Computed properties of MgScNi (I4mm)

The starting structure is a calculated one from the Alexandria database (agm003844679).

Structure relaxed by r2SCAN in a DFT program. Relaxed separately: the hybrid HSE06.

Computing times, on virtual CPUs of a shared AMD EPYC server
Method | k-points | One run
r2SCAN | 11×11×11 | 26 s on 1 CPU
r2SCAN+rVV10 | 11×11×11 | 20 s on 1 CPU
HSE06 | 9×9×9 | 31 s on 4 CPUs
PBEsol+DMFT (w2dynamics) | 18×18×18 | not given
One run is the wall time to compute the 3-atom cell from scratch, at fixed geometry with those k-points, plus any analysis of its bands, orbitals and charges, which differs between methods. DMFT's k-points and times are for primitive cells, which can have fewer atoms, and one run covers its bands and all the iterations of its loop.

The properties listed below are for a state with no moment on Ni. The plasma energy is the unscreened one, from the bands' slopes on the Fermi surface, which was sampled on a fine grid of its own, and not on the k-mesh. It is not the plasmon's energy, which is shifted by transitions between bands. Among metals that have been measured, Drude fits to optical data mostly come within 10% of such values for simple and noble metals. They are up to about 40% lower for transition metals and their compounds, and lower still for strongly correlated ones. The mean over directions is a root mean square. The resistivity is only the part that phonons cause in a perfect, ordered crystal, by the Boltzmann equation with harmonic phonons and no thermal expansion. In tests, half of 74 compounds measured 1.1 to 2 times r2SCAN's value, or 1.2 to 2.1 times PBEsol's, in part from their defects. A quarter measured more, carbides often several times as much, and a few about a third less than was computed. The mean over directions is the inverse of the mean conductivity, and is near a polycrystal's value. HSE06 tends to make a metal's bands too wide and its moments too large, so a GGA is often nearer to measurement.

Formation energy (eV/atom): r2SCAN gives −0.237, HSE06 gives −0.272
Volume per atom (Å³): r2SCAN gives 17.90, HSE06 gives 18.04
Resistivity from phonons at 300 K (mean over directions), in μΩ cm: r2SCAN gives 17.3
Drude plasma energy (mean over directions), in eV: r2SCAN gives 4.69

It has no band gap in r2SCAN, and the states at the Fermi level are mainly Sc d and Ni d. It has none in HSE06 either. Dynamical mean-field theory (PBEsol+DMFT in w2dynamics; U = 8.5 eV and J = 0.93 eV on Ni d) describes the paramagnet at 600 K. Such results depend on U and J. The paramagnet is a Fermi liquid. It has a mass enhancement of 1.1 and no large unscreened d moment.

At 0 K, r2SCAN finds no imaginary vibration in a supercell of 192 atoms.

The crystal is tetragonal (I4mm). Its primitive cell in fractional coordinates:
a, b, c = 3.135, 3.135, 5.896 Å; α, β, γ = 105.42°, 74.58°, 90°
Mg 0.2761 0.7239 0.4479
Sc 0.0024 0.9976 0.9952
Ni 0.632 0.368 0.736